Tetragonal SmB5P from first principles

The starting structure is that of SmB6 (Pm-3m), with 1/6 of the B replaced by P in one ordered arrangement.

PBE: plane-wave DFT (VASP), gave the structure
SevenNet-0: machine-learned potential, relaxed for itself

Computing times, on virtual CPUs of a shared server
Method | k-points | One run
PBE (VASP) | 9×9×8 | 6.6 min on 4 CPUs
SevenNet-0 | n/a | under 1 s on 1 CPU
One run is the wall time to compute the 7-atom cell from scratch, at fixed geometry with those k-points, plus any analysis of its bands, orbitals and charges, which differs between methods.

The density of states is a broadened average over interpolated bands, and can be 20% or more from the value at the Fermi level itself. The formation energy's elemental references include orthorhombic P. PBE: Without U the 4f levels lie too near the Fermi level. The spins were started parallel, and another order may lie lower. The k-mesh alone can make changes of about 3% in the density of states, so its trend here is hardly resolved.

The crystal is tetragonal (P4mm). Its primitive cell in POSCAR format:
SmB5P
1.0
0 2.9969 -2.9969
0 2.9969 2.9969
4.5354 0 0
B P Sm
5 1 1
Direct
0.5 0.5 0.2166
0.5 0.8063 0.474
0.5 0.1937 0.474
0.1937 0.5 0.474
0.8063 0.5 0.474
0.5 0.5 0.8131
0 0 0.0743

At 0 K, SevenNet-0 finds almost no stiffness against one strain.

Formation energy (eV/atom): PBE gives −0.131, SevenNet-0 gives −0.401
Spin moment per atom (μB): PBE gives 0.84
Volume per atom (Å³): PBE gives 11.64, SevenNet-0 gives 11.59
Density of states at E_F (states/eV per atom): PBE gives 1.08

It has no band gap in PBE, and the states at the Fermi level are mainly Sm f.